VZrCrRu (P4mm)

This crystal was modelled from TaNbCrRu (P4mm) by replacing Nb by Zr, then replacing Ta by V.

The geometry is from r2SCAN (our DFT code, 500 eV cutoff) under symmetry constraints. Values from PBEsol (our DFT code), the machine-learned potential MACE-MPA-0 and OFR2 (VASP) follow a separate relaxation.

Computing times, on virtual CPUs of a shared AMD EPYC server
Method | k-points | One run
r2SCAN (our DFT code) | 12×12×6 | 1.8 min on 1 CPU
PBEsol (our DFT code) | 12×12×6 | 49 s on 1 CPU
LAK (VASP) | 12×12×6 | not given
OFR2 (VASP) | 12×12×6 | not given
RPA@PBEsol (VASP) | n/a | not given
MACE-MPA-0 | n/a | under 1 s on 1 CPU
PBEsol+DMFT (w2dynamics) | 18×18×8 | not given
One run is the wall time to compute the 4-atom cell from scratch, at fixed geometry with those k-points, plus any analysis of its bands, orbitals and charges, which differs between methods. The RPA's time for a cell covers about twenty starts of its program, on the primitive cell and several k-meshes, which count as one run. DMFT's k-points and times are for primitive cells, which can have fewer atoms, and one run covers its bands and all the iterations of its loop.

r2SCAN tends to overstate a metal's moments. OFR2 is an orbital-free form of r2SCAN, made for metals, which takes the density's Laplacian in place of the kinetic energy density. The density of states is a broadened average over interpolated bands, and can be 20% or more from the value at the Fermi level itself. Bulk VZrCrRu was computed with parallel spins. At its relaxed geometry under PBEsol, one antiparallel start ends within 15 meV per magnetic atom, so the true order is left open. That test may not hold for r2SCAN, which finds much larger moments.

Property | Method and value
Formation energy (eV/atom) | PBEsol gives −0.149, MACE-MPA-0 gives −0.159, OFR2 gives −0.161
Spin moment per atom (μB) | PBEsol gives 0.11, OFR2 gives 0.15
Volume per atom (Å³) | PBEsol gives 14.49, MACE-MPA-0 gives 14.93, OFR2 gives 14.69
Bulk modulus (GPa) | PBEsol gives 204, MACE-MPA-0 gives 178
Density of states at E_F (states/eV per atom) | PBEsol gives 0.77, OFR2 gives 0.65
Shear modulus (GPa) | PBEsol gives 62, MACE-MPA-0 gives 63
Debye temperature from elasticity (K) | PBEsol gives 371, MACE-MPA-0 gives 375
Highest phonon at Γ (cm⁻¹) | PBEsol gives 310, MACE-MPA-0 gives 215

The hybrid HSE06 in our DFT code has no result, as its electronic state failed the program's own checks. Dynamical mean-field theory (PBEsol+DMFT in w2dynamics; U = 4.5 eV and J = 0.7 eV on Cr d; U = 4.7 eV and J = 0.62 eV on Ru d; U = 4.9 eV and J = 0.64 eV on V d) describes the paramagnet at 600 K. Such results depend on U and J. The paramagnet is a Fermi liquid. It has a mass enhancement of 1.4 and no large unscreened d moment.

At 0 K, r2SCAN finds no imaginary vibration at the zone centre. The RPA's numerical error is about 5 meV per atom in a crystal with a clear gap and 15 in one without (40 in a magnetic metal), or at times three times that, so it doesn't resolve smaller differences. Its formation energies count from magnetic elements whose own energies can be 0.1 to 0.2 eV per atom off. In RPA@PBEsol (VASP), at the r2SCAN geometry and so with some strain energy, this crystal's formation energy from the elements is −0.182 eV/atom.

The crystal is tetragonal (P4mm). Its primitive cell in POSCAR format:
VZrCrRu
1.0
3.0947 0 0
0 3.0947 0
0 0 6.3385
Cr Zr Ru V
1 1 1 1
Direct
0.5 0.5 0.217
0 0 0.488
0.5 0.5 0.7639
0 0 0.9934